Relaxed structures: MnFe2Pt2Ni5

The amount of Cu in MnFe2Pt2Ni5 was varied, by putting it in place of one Ni atom (next to 4 Fe, 4 Ni and 4 Pt) in cells of 20 and 10 atoms. In each cell the atoms and the lattice relaxed.

MnFe2Pt2Ni5 (P4/mmm), spin-polarized, relaxed in PBEsol:
{"group": "P4/mmm", "cell": {"a": 2.607, "c": 17.438}, "sites": [["Fe", "2g", 0, 0, 0.0951], ["Mn", "1b", 0, 0, 0.5], ["Ni", "1c", 0.5, 0.5, 0], ["Ni", "2h", 0.5, 0.5, 0.1893], ["Ni", "2h", 0.5, 0.5, 0.4041], ["Pt", "2g", 0, 0, 0.2968]]}

MnFe2Pt2Ni5 (P4/mmm), spin-polarized, relaxed in HSE06 (doubtful):
{"group": "P4/mmm", "cell": {"a": 2.792, "c": 16.338}, "sites": [["Fe", "2g", 0, 0, 0.0967], ["Mn", "1b", 0, 0, 0.5], ["Ni", "1c", 0.5, 0.5, 0], ["Ni", "2h", 0.5, 0.5, 0.1866], ["Ni", "2h", 0.5, 0.5, 0.3986], ["Pt", "2g", 0, 0, 0.2937]]}

Cu substituting for Ni (next to 4 Fe, 4 Ni and 4 Pt) in MnFe2Pt2Ni5 (P4/mmm), 10% Cu, spin-polarized, relaxed in PBEsol:
20
Lattice="-2.6094 2.6094 0 -2.6094 -2.6094 0 2.6094 0 17.484" pbc="T T T"
Fe -2.609 0 1.643
Fe 0 0 1.643
Cu -1.305 -1.305 3.343
Ni -1.305 1.305 3.297
Pt -2.609 0 5.207
Pt 0 0 5.207
Ni -1.305 -1.305 7.079
Ni -1.305 1.305 7.077
Mn -2.609 0 8.749
Mn 0 0 8.749
Ni -1.305 -1.305 10.424
Ni -1.305 1.305 10.418
Pt -2.609 0 12.293
Pt 0 0 12.293
Ni -1.305 -1.305 14.167
Ni -1.305 1.305 14.167
Fe -2.609 0 15.811
Fe 0 0 15.811
Ni -1.305 -1.305 17.466
Ni 1.305 -1.305 17.481

Cu substituting for Ni (next to 4 Fe, 4 Ni and 4 Pt) in MnFe2Pt2Ni5 (P4/mmm), 20% Cu, spin-polarized, relaxed in PBEsol:
10
Lattice="2.6155 0 0 0 2.6155 0 0 0 17.4814" pbc="T T T"
Fe 0 0 1.614
Cu 1.308 1.308 3.346
Pt 0 0 5.231
Ni 1.308 1.308 7.092
Mn 0 0 8.758
Ni 1.308 1.308 10.422
Pt 0 0 12.288
Ni 1.308 1.308 14.153
Fe 0 0 15.794
Ni 1.308 1.308 17.449

Cu substituting for Ni (next to 4 Fe, 4 Ni and 4 Pt) in MnFe2Pt2Ni5 (P4/mmm), 20% Cu, spin-polarized, relaxed in HSE06 (doubtful):
10
Lattice="2.7572 0 0 0 2.7572 0 0 0 16.9192" pbc="T T T"
Fe 0 0 1.542
Cu 1.379 1.379 3.296
Pt 0 0 5.071
Ni 1.379 1.379 6.807
Mn 0 0 8.513
Ni 1.379 1.379 10.199
Pt 0 0 11.941
Ni 1.379 1.379 13.712
Fe 0 0 15.224
Ni 1.379 1.379 16.751
